Computed properties of Ni2CoCuIn8 (P422)

Ni2CoCuIn8 was modelled from Ni2AgCuIn8 (P422; itself made from AgIn2 by substitution) by replacing Ag by Co.

How was it computed?
The geometry is from r2SCAN (our DFT code, 500 eV cutoff) under symmetry constraints. Values from the hybrid HSE06 (our DFT code) and PBEsol (our DFT code) follow a separate relaxation.

Computing times, on virtual CPUs of a shared AMD EPYC server
Method | k-points | One run
r2SCAN (our DFT code) | 5×5×6 | 95 s on 1 CPU
PBEsol (our DFT code) | 5×5×6 | 66 s on 1 CPU
r2SCAN+rVV10 (our DFT code) | 5×5×6 | 63 s on 1 CPU
HSE06 (our DFT code) | 5×5×6 | 79 s on 8 CPUs
One run is the wall time to compute the 12-atom cell from scratch, at fixed geometry with those k-points, plus any analysis of its bands, orbitals and charges, which differs between methods.

The properties listed below are for a state with no moment on Co or Ni. HSE06 tends to make a metal's bands too wide and its moments too large, so a GGA is often nearer to measurement. The density of states is a broadened average over interpolated bands, and can be 20% or more from the value at the Fermi level itself.

Where are the atoms?
data_Ni2CoCuIn8
_symmetry_space_group_name_H-M 'P422'
_symmetry_Int_Tables_number 89
_cell_length_a 6.403
_cell_length_b 6.403
_cell_length_c 5.453
_cell_angle_alpha 90
_cell_angle_beta 90
_cell_angle_gamma 90
loop_
_atom_site_label
_atom_site_fract_x
_atom_site_fract_y
_atom_site_fract_z
Ni1 0.5 0.5 0.5
Ni2 0.5 0.5 0
Cu1 0 0 0.5
Co1 0 0 0
In1 0.1781 0.3259 0.2456

What does the calculation predict?
Formation energy (eV/atom): r2SCAN gives −0.048, HSE06 gives −0.039, PBEsol gives −0.078
Volume per atom (Å³): r2SCAN gives 18.63, HSE06 gives 18.75, PBEsol gives 18.22
Bulk modulus (GPa): r2SCAN gives 80, PBEsol gives 89
Density of states within 0.4 eV of E_F (states/eV per atom): r2SCAN gives 0.54, HSE06 gives 0.40, PBEsol gives 0.57
Shear modulus (GPa): r2SCAN gives 25
Debye temperature from elasticity (K): r2SCAN gives 214

It has no band gap in r2SCAN, and the states at the Fermi level are mainly In p and Co d. It has none in HSE06 either. Local-orbital vdW-DF2 in the program SIESTA disagrees on the volume per atom, giving 22.15 Å³.

What is known of its stability?
At 0 K, PBEsol finds no imaginary vibration at the zone centre.